Relaxed structures: BiSbSeTe2

One point defect at a time was put into BiSbSeTe2: Se vacancy (6-fold site); Sb vacancy (site 1 of 2). The perfect cell has 30 atoms. Its lattice was held, and the atoms relaxed.

BiSbSeTe2 (Cm), relaxed in r2SCAN+D3(BJ) (VASP):
{"group": "Cm", "cell": {"a": 7.362, "b": 4.25, "c": 20.458, "beta": 96.89}, "sites": [["Bi", "2a", 0.1944, 0, 0.5851], ["Bi", "2a", 0.3003, 0.5, 0.4004], ["Sb", "2a", 0.2011, 0.5, 0.1027], ["Sb", "2a", 0.3026, 0, 0.9068], ["Se", "2a", 0.1088, 0, 0.3265], ["Se", "2a", 0.4972, 0, 0.4924], ["Te", "2a", 0.0015, 0, 0.0041], ["Te", "2a", 0.1076, 0.5, 0.8224], ["Te", "2a", 0.3906, 0.5, 0.673], ["Te", "2a", 0.3957, 0, 0.1865]]}

BiSbSeTe2 (Cm), relaxed in rev-vdW-DF2 (VASP):
{"group": "Cm", "cell": {"a": 7.418, "b": 4.283, "c": 20.109, "beta": 97.06}, "sites": [["Bi", "2a", 0.195, 0, 0.5868], ["Bi", "2a", 0.2998, 0.5, 0.3991], ["Sb", "2a", 0.2018, 0.5, 0.1049], ["Sb", "2a", 0.3017, 0, 0.9042], ["Se", "2a", 0.1075, 0, 0.3227], ["Se", "2a", 0.4973, 0, 0.4924], ["Te", "2a", 0.0014, 0, 0.0039], ["Te", "2a", 0.1057, 0.5, 0.8172], ["Te", "2a", 0.3922, 0.5, 0.6772], ["Te", "2a", 0.3975, 0, 0.1915]]}

A neutral Se vacancy (6-fold site) in BiSbSeTe2 (Cm), 30-atom cell, relaxed in r2SCAN+D3(BJ) (VASP):
29
Lattice="0 7.3619 0 6.3756 3.681 0 -2.1252 -1.227 -20.3104" pbc="T T T"
Te 0 2.454 -20.231
Te 4.255 2.456 -20.234
Te 2.129 6.138 -20.234
Sb -0.004 0.005 -18.222
Sb 2.132 3.685 -18.229
Sb 4.253 7.356 -18.222
Te 2.127 1.231 -16.52
Te 0.004 4.907 -16.52
Te 4.252 4.909 -16.526
Se -0.007 2.45 -13.662
Se 4.252 2.469 -13.647
Se 2.139 6.129 -13.647
Bi -0.309 0.177 -12.117
Bi 2.39 3.834 -12.149
Bi 4.249 7.006 -12.117
Se -0.006 4.916 -10.249
Se 2.129 8.58 -10.249
Bi 0.087 2.504 -8.476
Bi 2.045 6.178 -8.489
Bi 4.248 9.725 -8.489
Te 2.107 3.67 -6.674
Te 0.025 7.347 -6.692
Te 4.25 7.391 -6.692
Te 2.127 1.228 -3.606
Te 0.001 4.909 -3.606
Te 4.253 4.909 -3.626
Sb 0.006 2.457 -1.882
Sb 2.121 6.14 -1.9
Sb 4.253 9.81 -1.9

A neutral Se vacancy (6-fold site) in BiSbSeTe2 (Cm), 30-atom cell, relaxed in rev-vdW-DF2 (VASP):
29
Lattice="0 7.4179 0 6.4241 3.709 0 -2.1414 -1.2363 -19.9562" pbc="T T T"
Te -0.001 2.472 -19.872
Te 4.282 2.473 -19.877
Te 2.141 6.181 -19.877
Sb 2.146 3.712 -17.858
Sb -0.008 0.005 -17.833
Sb 4.283 7.408 -17.833
Te 2.139 1.24 -16.117
Te 0.002 4.941 -16.117
Te 4.281 4.944 -16.107
Se 0.007 2.477 -13.502
Se 2.122 6.198 -13.468
Se 4.288 9.866 -13.468
Bi 2.348 3.828 -11.95
Bi -0.239 0.135 -11.925
Bi 4.28 7.143 -11.925
Se -0.004 4.955 -10.114
Se 2.148 8.645 -10.114
Bi 0.064 2.51 -8.313
Bi 2.104 6.206 -8.335
Bi 4.285 9.846 -8.335
Te 2.14 3.708 -6.491
Te 0.025 7.405 -6.524
Te 4.284 7.446 -6.524
Te 4.281 4.945 -3.658
Te -0.001 4.945 -3.647
Te 2.141 8.653 -3.647
Sb 0.003 2.474 -1.884
Sb 2.135 6.185 -1.913
Sb 4.283 9.883 -1.913

A neutral Sb vacancy (site 1 of 2) in BiSbSeTe2 (Cm), 30-atom cell, spin-polarized, relaxed in r2SCAN+D3(BJ) (VASP):
29
Lattice="0 7.3619 0 6.3756 3.681 0 -2.1252 -1.227 -20.3104" pbc="T T T"
Te -0.031 2.464 -20.296
Te 2.16 6.155 -20.291
Te 4.244 9.784 -20.296
Sb 2.079 3.663 -18
Sb -0.039 7.331 -18
Te 2.087 1.21 -16.565
Te 4.217 4.884 -16.565
Te -0.017 4.898 -16.526
Se -0.019 2.473 -13.726
Se 2.166 6.158 -13.729
Se 4.257 9.79 -13.726
Bi 0.007 0.005 -12.228
Bi 2.134 3.685 -12.228
Bi 4.258 7.366 -12.198
Se 2.112 1.248 -10.347
Se 0.04 4.931 -10.34
Se 4.262 4.886 -10.347
Bi 0.009 2.463 -8.451
Bi 2.14 6.144 -8.461
Bi 4.263 9.819 -8.451
Te 2.138 3.69 -6.671
Te 0.015 7.369 -6.671
Te 4.266 7.371 -6.657
Te 2.125 1.228 -3.593
Te 0.009 4.913 -3.552
Te 4.251 4.907 -3.593
Sb -0.005 2.418 -1.817
Sb 4.216 2.468 -1.817
Sb 2.16 6.155 -1.806

A neutral Sb vacancy (site 1 of 2) in BiSbSeTe2 (Cm), 30-atom cell, spin-polarized, relaxed in rev-vdW-DF2 (VASP):
29
Lattice="0 7.4179 0 6.4241 3.709 0 -2.1414 -1.2363 -19.9562" pbc="T T T"
Te -0.047 2.498 -19.876
Te 2.184 6.206 -19.875
Te 4.281 9.837 -19.876
Sb 2.115 3.697 -17.656
Sb -0.024 7.402 -17.656
Te -0.076 4.901 -16.164
Te 4.263 5.012 -16.193
Te 2.189 8.604 -16.193
Se -0.006 2.482 -13.608
Se 2.165 6.195 -13.614
Se 4.288 9.881 -13.608
Bi 0.001 0.005 -12.073
Bi 2.146 3.708 -12.073
Bi 4.288 7.421 -12.052
Se 2.13 1.254 -10.19
Se 4.292 4.926 -10.19
Se 0.033 4.964 -10.18
Bi 0.004 2.48 -8.282
Bi 2.152 6.188 -8.298
Bi 4.291 9.89 -8.282
Te 2.15 3.716 -6.475
Te 0.01 7.422 -6.475
Te 4.295 7.425 -6.46
Te 2.137 1.241 -3.593
Te 4.285 4.939 -3.593
Te -0.003 4.944 -3.531
Sb -0.005 2.418 -1.782
Sb 4.233 2.496 -1.782
Sb 2.186 6.208 -1.786
